Monoclinic Cs2RbKCl3F from first principles

Cs2RbKCl3F was modelled from Cs2RbTlF4 (P2/m) by replacing Tl by K, then replacing 75% of the F by Cl in an ordered pattern.

r2SCAN: meta-GGA DFT (our DFT code), gave the structure
HSE06: hybrid DFT (our DFT code), at the r2SCAN geometry
PBEsol: plane-wave DFT (our DFT code), relaxed for itself

Computing times, on virtual CPUs of a shared AMD EPYC server
Method | k-points | One run
r2SCAN (our DFT code) | 4×7×4 | 1.8 min on 1 CPU
PBEsol (our DFT code) | 4×7×4 | 71 s on 1 CPU
DD-RSH-CAM (VASP) | 2×4×2 | not given
HSE06 (our DFT code) | 2×4×2 | 78 s on 1 CPU
HSE06+BSE (VASP) | 3×5×3 | not given
One run is the wall time to compute the 8-atom cell from scratch, at fixed geometry with those k-points, plus any analysis of its bands, orbitals and charges, which differs between methods. One run of DD-RSH-CAM (VASP) leaves out the run for its permittivity. The time of a method with +BSE in its name includes its semilocal bands and screening, but not the run whose gap it borrows.

The crystal is monoclinic (Pm). Its primitive cell in POSCAR format:
Cs2RbKCl3F
1.0
7.9145 0 0.0631
0 4.6903 0
-2.5714 0 7.5395
Cl F Rb Cs K
3 1 1 2 1
Direct
0.2553 0 0.7297
0.7508 0 0.2805
0.2584 0.5 0.2658
0.7664 0.5 0.7556
0.9804 0.5 0.5264
0.9715 0 0.9717
0.5279 0.5 0.9805
0.4893 0 0.4897

Property | r2SCAN | HSE06 | PBEsol
Band gap (eV) | 5.47 | 6.18 | 4.87
Formation energy (eV/atom) | −2.348 | n/a | −2.132
Volume per atom (Å³) | 35.08 | n/a | 34.47
Mean static permittivity | n/a | n/a | 7.1
Bulk modulus (GPa) | n/a | n/a | 10

In r2SCAN the gap is direct; the valence edge is mainly Cl p. The hybrid DD-RSH-CAM in the program VASP disagrees on the band gap, giving 8.81 eV. Local-orbital PBEsol+D3(BJ) in the program SIESTA disagrees on the volume per atom, giving 32.01 Å³. Excitons were added by the Bethe-Salpeter equation (HSE06+BSE, in VASP), on PBEsol bands moved rigidly to the gap of HSE06. In tests, such excitons' binding energies lay up to 35% above those of published calculations. The ions are held still. In a polar crystal their screening weakens the real binding, at times severalfold if it is well under 1 eV. The equation's k-mesh and limited bands can put its refractive index 5% off, or 10% near the absorption edge. HSE06's gap is often 1 to 3 eV too narrow in a wide-gap crystal, and about 1 eV in a thin film, which puts the excitons too low by as much, and an index up to 15% too high. In HSE06+BSE, the lowest direct exciton's binding energy is 1.14 eV, the lowest bright exciton's energy is 5.04 eV and the mean refractive index at 589 nm is 1.68. The binding energy counts from the smallest direct gap, and that exciton is bright.

At 0 K, r2SCAN finds a vibration that is very soft or unstable, though PBEsol finds no imaginary vibration at the zone centre. Its r2SCAN energy of mixing from Cs2RbKF4 and Cs2RbKCl4 in the P2/m structure is +41 meV/atom.